Relaxed structures: SrZnGa

In SrZnGa, every Sr atom was replaced by Ba or La. Each began in the structure of SrZnGa, and the atoms and the lattice relaxed within its symmetry.

SrZnGa (Imm2), relaxed in N12 (VASP):
{"group": "Imm2", "cell": {"a": 4.634, "b": 7.504, "c": 7.863}, "sites": [["Ga", "4d", 0, 0.3147, 0.2927], ["Sr", "2a", 0, 0, 0.0045], ["Sr", "2b", 0, 0.5, 0.9124], ["Zn", "4d", 0, 0.1945, 0.6227]]}

SrZnGa (Imm2), relaxed in r2SCAN+D3(BJ)+SOC (our DFT code):
{"group": "Imm2", "cell": {"a": 4.6, "b": 7.588, "c": 7.889}, "sites": [["Ga", "4d", 0, 0.3118, 0.2909], ["Sr", "2a", 0, 0, 0.9995], ["Sr", "2b", 0, 0.5, 0.919], ["Zn", "4d", 0, 0.2042, 0.6237]]}

SrZnGa (Imm2), relaxed in HSE06 (our DFT code):
{"group": "Imm2", "cell": {"a": 4.681, "b": 7.692, "c": 8.05}, "sites": [["Ga", "4d", 0, 0.3095, 0.2905], ["Sr", "2a", 0, 0, 0.9955], ["Sr", "2b", 0, 0.5, 0.9233], ["Zn", "4d", 0, 0.211, 0.6239]]}

SrZnGa (Imm2), relaxed in HSE03+SOC (our DFT code):
{"group": "Imm2", "cell": {"a": 4.684, "b": 7.703, "c": 8.058}, "sites": [["Ga", "4d", 0, 0.19, 0.2906], ["Sr", "2a", 0, 0, 0.9226], ["Sr", "2b", 0, 0.5, 0.9963], ["Zn", "4d", 0, 0.2902, 0.6238]]}

BaZnGa (Imm2), relaxed in PBEsol (our DFT code):
{"group": "Imm2", "cell": {"a": 4.802, "b": 8.076, "c": 7.596}, "sites": [["Ba", "2a", 0, 0, 0.9], ["Ba", "2b", 0, 0.5, 0.0207], ["Ga", "4d", 0, 0.171, 0.2942], ["Zn", "4d", 0, 0.3159, 0.6194]]}

BaZnGa (Imm2), relaxed in r2SCAN+D3(BJ)+SOC (our DFT code):
{"group": "Imm2", "cell": {"a": 4.798, "b": 8.13, "c": 7.819}, "sites": [["Ba", "2a", 0, 0, 0.0141], ["Ba", "2b", 0, 0.5, 0.9085], ["Ga", "4d", 0, 0.3267, 0.2915], ["Zn", "4d", 0, 0.1944, 0.6211]]}

BaZnGa (Imm2), relaxed in HSE06 (our DFT code):
{"group": "Imm2", "cell": {"a": 4.861, "b": 8.174, "c": 8.126}, "sites": [["Ba", "2a", 0, 0, 0.9186], ["Ba", "2b", 0, 0.5, 0.0044], ["Ga", "4d", 0, 0.1763, 0.2895], ["Zn", "4d", 0, 0.2963, 0.6229]]}

BaZnGa (Imm2), relaxed in HSE03+SOC (our DFT code):
{"group": "Imm2", "cell": {"a": 4.867, "b": 8.179, "c": 8.128}, "sites": [["Ba", "2a", 0, 0, 0.0051], ["Ba", "2b", 0, 0.5, 0.9177], ["Ga", "4d", 0, 0.324, 0.2896], ["Zn", "4d", 0, 0.2024, 0.6228]]}

LaZnGa (Imm2), relaxed in N12 (VASP):
{"group": "Imm2", "cell": {"a": 4.588, "b": 7.603, "c": 7.486}, "sites": [["Ga", "4d", 0, 0.1899, 0.2962], ["La", "2a", 0, 0, 0.9111], ["La", "2b", 0, 0.5, 0.0022], ["Zn", "4d", 0, 0.3153, 0.621]]}

LaZnGa (Imm2), relaxed in r2SCAN+D3(BJ)+SOC (our DFT code):
{"group": "Imm2", "cell": {"a": 4.595, "b": 7.63, "c": 7.52}, "sites": [["Ga", "4d", 0, 0.3049, 0.2965], ["La", "2a", 0, 0, 0.9942], ["La", "2b", 0, 0.5, 0.918], ["Zn", "4d", 0, 0.1873, 0.6212]]}

LaZnGa (Imm2), relaxed in HSE06 (our DFT code):
{"group": "Imm2", "cell": {"a": 4.649, "b": 7.686, "c": 7.67}, "sites": [["Ga", "4d", 0, 0.3025, 0.2964], ["La", "2a", 0, 0, 0.9888], ["La", "2b", 0, 0.5, 0.9233], ["Zn", "4d", 0, 0.1909, 0.6214]]}

LaZnGa (Imm2), relaxed in HSE03+SOC (our DFT code):
{"group": "Imm2", "cell": {"a": 4.649, "b": 7.694, "c": 7.685}, "sites": [["Ga", "4d", 0, 0.3016, 0.2962], ["La", "2a", 0, 0, 0.9887], ["La", "2b", 0, 0.5, 0.9233], ["Zn", "4d", 0, 0.1916, 0.6216]]}

BaZnGa (Imm2), held on the lattice of SrZnGa, relaxed in r2SCAN (our DFT code):
{"group": "Imm2", "cell": {"a": 4.628, "b": 7.663, "c": 7.955}, "sites": [["Ba", "2a", 0, 0, 0.0137], ["Ba", "2b", 0, 0.5, 0.9063], ["Ga", "4d", 0, 0.3253, 0.2895], ["Zn", "4d", 0, 0.1888, 0.6243]]}

BaZnGa (Imm2), held on the lattice of SrZnGa, relaxed in PBEsol (our DFT code):
{"group": "Imm2", "cell": {"a": 4.597, "b": 7.55, "c": 7.847}, "sites": [["Ba", "2a", 0, 0, 0.9046], ["Ba", "2b", 0, 0.5, 0.0147], ["Ga", "4d", 0, 0.1752, 0.2913], ["Zn", "4d", 0, 0.3143, 0.6229]]}

BaZnGa (Imm2), held on the lattice of SrZnGa, relaxed in r2SCAN+D3(BJ)+SOC (our DFT code):
{"group": "Imm2", "cell": {"a": 4.6, "b": 7.588, "c": 7.889}, "sites": [["Ba", "2a", 0, 0, 0.0151], ["Ba", "2b", 0, 0.5, 0.9046], ["Ga", "4d", 0, 0.3254, 0.2904], ["Zn", "4d", 0, 0.1875, 0.6236]]}

BaZnGa (Imm2), held on the lattice of SrZnGa, relaxed in HSE06 (our DFT code):
{"group": "Imm2", "cell": {"a": 4.682, "b": 7.691, "c": 8.048}, "sites": [["Ba", "2a", 0, 0, 0.0089], ["Ba", "2b", 0, 0.5, 0.9122], ["Ga", "4d", 0, 0.3237, 0.2893], ["Zn", "4d", 0, 0.1955, 0.624]]}

BaZnGa (Imm2), held on the lattice of SrZnGa, relaxed in HSE03+SOC (our DFT code):
{"group": "Imm2", "cell": {"a": 4.684, "b": 7.701, "c": 8.057}, "sites": [["Ba", "2a", 0, 0, 0.0097], ["Ba", "2b", 0, 0.5, 0.9109], ["Ga", "4d", 0, 0.3241, 0.2895], ["Zn", "4d", 0, 0.1937, 0.624]]}
